Relaxed structures: Ba3Fe2SnO9

In Ba3Fe2SnO9, every Sn atom was replaced by Ge or Pb. Each began in the structure of Ba3Fe2SnO9, and the atoms and the lattice relaxed within its symmetry.

Ba3Fe2GeO9 (P-3m1), spin-polarized, relaxed in PBEsol:
{"group": "P-3m1", "cell": {"a": 5.529, "c": 6.763}, "sites": [["Ba", "1a", 0, 0, 0], ["Ba", "2d", "1/3", "2/3", 0.3331], ["Fe", "2d", "1/3", "2/3", 0.8332], ["Ge", "1b", 0, 0, 0.5], ["O", "3e", 0, 0.5, 0], ["O", "6i", 0.1657, 0.3313, 0.6659]]}

Ba3Fe2GeO9 (P-3m1), held on the lattice of Ba3Fe2SnO9, spin-polarized, relaxed in r2SCAN:
{"group": "P-3m1", "cell": {"a": 5.666, "c": 6.935}, "sites": [["Ba", "1a", 0, 0, 0], ["Ba", "2d", "1/3", "2/3", 0.3338], ["Fe", "2d", "1/3", "2/3", 0.8321], ["Ge", "1b", 0, 0, 0.5], ["O", "3e", 0, 0.5, 0], ["O", "6i", 0.1642, 0.3283, 0.6637]]}

Ba3Fe2GeO9 (P-3m1), held on the lattice of Ba3Fe2SnO9, spin-polarized, relaxed in PBEsol:
{"group": "P-3m1", "cell": {"a": 5.628, "c": 6.892}, "sites": [["Ba", "1a", 0, 0, 0], ["Ba", "2d", "1/3", "2/3", 0.3335], ["Fe", "2d", "1/3", "2/3", 0.8333], ["Ge", "1b", 0, 0, 0.5], ["O", "3e", 0, 0.5, 0], ["O", "6i", 0.1655, 0.331, 0.6656]]}
